Trigonal K3BiV2O8 from first principles

The starting structure is that of K3ScV2O8 (P-3m1), with Sc replaced by Bi.

VASP relaxed the atoms and the lattice in PBE+U, with PBE PAW potentials (O, K_sv, V_pv, Bi), a 520 eV cutoff, Gaussian smearing of 0.05 eV, U = 3.25 eV on V d and 4×4×3 k-points along the computed cell's own vectors. r2SCAN was run once at that geometry, with no U, from the same starting spins. The spins are collinear and spin–orbit coupling is left out, so no moment has an orbital part. An atom's moment is the part within a sphere round it, so the atoms' moments needn't add up to the cell's.

Computing times, on virtual CPUs of a shared Intel Xeon server
Method | k-points | Work | Runs | Total CPU time
PBE+U (VASP) | 4×4×3 | 1 cell of 14 atoms, relaxed | 5 | 90 min
r2SCAN (VASP) | 4×4×3 | 1 cell of 14 atoms, fixed geometry | 1 | 13 min
A total includes any relaxation, mostly from another method's geometry, and further runs for band edges, spin states, other properties or references, whose cells and meshes can differ.

A machine-learned potential finds that the relaxed structure, once disturbed, distorts and gains about 14 meV per atom or more. The PBE+U formation energy is against the pure elements, each relaxed by the same method but with no U on V. It includes the fitted corrections of Wang et al. (2021) that the Materials Project uses: −0.687 eV for each O and −1.700 eV for each V. In a test on known compounds, such values lay typically 0.05 eV per atom from measured enthalpies, and over 0.18 in one case of ten. It doesn't show whether the crystal is stable against other compounds.

The crystal is trigonal, P-3m1 (No. 164), with a = 6.089 Å, c = 7.763 Å. These and the sites are of the conventional cell, and the computed one has 14 atoms.

Element | Site | Position | Spin moment in PBE+U (μB) | Spin moment in r2SCAN (μB)
O | 2d | 1/3, 2/3, 0.0206 | 0.00 | 0.00
O | 6i | 0.1757, 0.3513, 0.3154 | 0.00 | 0.00
K | 2d | 2/3, 1/3, 0.3107 | 0.00 | 0.00
K | 1a | 0, 0, 0 | 0.00 | 0.00
V | 2d | 1/3, 2/3, 0.2368 | 0.00 | 0.00
Bi | 1b | 0, 0, 1/2 | 0.00 | 0.00

Net spin moment of the 14-atom cell: PBE+U gives 0.00 μB, r2SCAN gives 0.01 μB
Formation energy: PBE+U gives −2.287 eV/atom
Volume: PBE+U gives 17.80 Å³ per atom

In PBE+U the state given has no atom with a moment of 0.1 μB or more, and a gap at the computed k-points. Its spins started with sizes of 3 μB on V. The crystal was first relaxed from a start with parallel spins, and two other patterns of signs were then tried at that geometry. Both ended with much the same moments as the first. An order that wasn't tried may lie lower. The relaxation kept the symmetry of the atoms and their starting spins. Any distortions of under 0.02 Å were then averaged out.